Magnetic moments of Sr3Co2MoO9 (P63/mmc)

The starting structure is that of Ba3Cr2MoO9 (P63/mmc), with Cr replaced by Co, and Ba replaced by Sr.

VASP relaxed the atoms and the lattice in PBE+U, with PBE PAW potentials (O, Co, Sr_sv, Mo_pv), a 520 eV cutoff, Gaussian smearing of 0.05 eV, U = 3.32 eV on Co d, U = 4.38 eV on Mo d and 5×5×2 k-points along the computed cell's own vectors. r2SCAN was run once at that geometry, with no U, from the same starting spins. The spins are collinear and spin–orbit coupling is left out, so no moment has an orbital part. An atom's moment is the part within a sphere round it, so the atoms' moments needn't add up to the cell's.

Computing times, on virtual CPUs of a shared server
Method | k-points | Work | Runs | Total CPU time
PBE+U (VASP) | 5×5×2 | 1 cell of 30 atoms, relaxed | 12 | 8.9 h
r2SCAN (VASP) | 5×5×2 | 1 cell of 30 atoms, fixed geometry | 1 | 94 min
A total includes any relaxation, mostly from another method's geometry, and further runs for band edges, spin states, other properties or references, whose cells and meshes can differ.

The PBE+U formation energy is against the pure elements, each relaxed by the same method but with no U on Co or Mo. It includes the fitted corrections of Wang et al. (2021) that the Materials Project uses: −0.687 eV for each O, −1.638 eV for each Co and −3.202 eV for each Mo. In a test on known compounds, such values lay typically 0.05 eV per atom from measured enthalpies, and over 0.18 in one case of ten. It doesn't show whether the crystal is stable against other compounds.

The crystal is hexagonal, P63/mmc (No. 194), with a = 5.500 Å, c = 13.703 Å. These and the sites are of the conventional cell, and the computed one has 30 atoms.

Element | Site | Position | Spin moment in PBE+U (μB) | Spin moment in r2SCAN (μB)
O | 6h | 0.5146, 0.0292, 1/4 | 0.00 | 0.00
O | 12k | 0.3287, 0.1644, 0.0809 | 0.00 | 0.00
Co | 4f | 2/3, 1/3, 0.1603 | 0.00 | 0.00
Sr | 2b | 0, 0, 1/4 | 0.00 | 0.00
Sr | 4f | 1/3, 2/3, 0.1037 | 0.00 | 0.00
Mo | 2a | 0, 0, 0 | 0.00 | 0.00

Property | Method and value
Net spin moment of the 30-atom cell | PBE+U gives 0.00 μB, r2SCAN gives 0.00 μB
Formation energy | PBE+U gives −2.377 eV/atom
Volume | PBE+U gives 11.96 Å³ per atom

In PBE+U the state given has no atom with a moment of 0.1 μB or more, and a gap at the computed k-points. Its spins started with sizes of 0.6 μB on Co and 1 μB on Mo. The crystal was first relaxed from a start with parallel spins, and two other patterns of signs were then tried at that geometry. Both ended with much the same moments as the first. An order that wasn't tried may lie lower. The same was done from high starting moments on Co, which ended 54 meV per atom higher, with up to 3.0 μB on Co. The relaxation kept the symmetry of the atoms and their starting spins. Any distortions of under 0.02 Å were then averaged out.